Crystal record: Ta4Si3Ge (R3)

This crystal was derived from Cr4Si3Ge (R3; itself made from CrSi by substitution) by replacing Cr by Ta.

The geometry is from PBEsol (Quantum ESPRESSO, 50 Ry cutoff) under symmetry constraints. Values from the machine-learned potential PET-OMat-S follow a separate relaxation.

Computing times, on virtual CPUs of a shared server
Method | k-points | One run
PBEsol (Quantum ESPRESSO) | 8×8×8 | 2 min on 6 CPUs
r2SCAN (VASP) | 8×8×8 | not given
PET-OMat-S | n/a | under 1 s on 1 CPU
One run is the wall time to compute the 8-atom cell from scratch, at fixed geometry with those k-points, plus any analysis of its bands, orbitals and charges, which differs between methods.

The density of states is a broadened average over interpolated bands, and can be 20% or more from the value at the Fermi level itself.

Property | Method and value
Formation energy (eV/atom) | PBEsol gives −0.478, PET-OMat-S gives −0.418
Volume per atom (Å³) | PBEsol gives 15.77, PET-OMat-S gives 16.25
Bulk modulus (GPa) | PET-OMat-S gives 185
Density of states at E_F (states/eV per atom) | PBEsol gives 0.35

It has no band gap in PBEsol, and the states at the Fermi level are mainly Ta d.

At 0 K, PET-OMat-S finds no imaginary vibration in a supercell of 64 atoms.

{"space_group": "R3 (No. 146, hexagonal axes)", "abc_angstrom": [7.074, 7.074, 8.737], "angles": [90, 90, 120], "sites": [["Si", "9b", 0.0657, 0.4366, 0.2821], ["Ta", "3a", 0, 0, 0.8581], ["Ta", "9b", 0.3149, 0.4077, 0.0479], ["Ge", "3a", 0, 0, 0.152]]}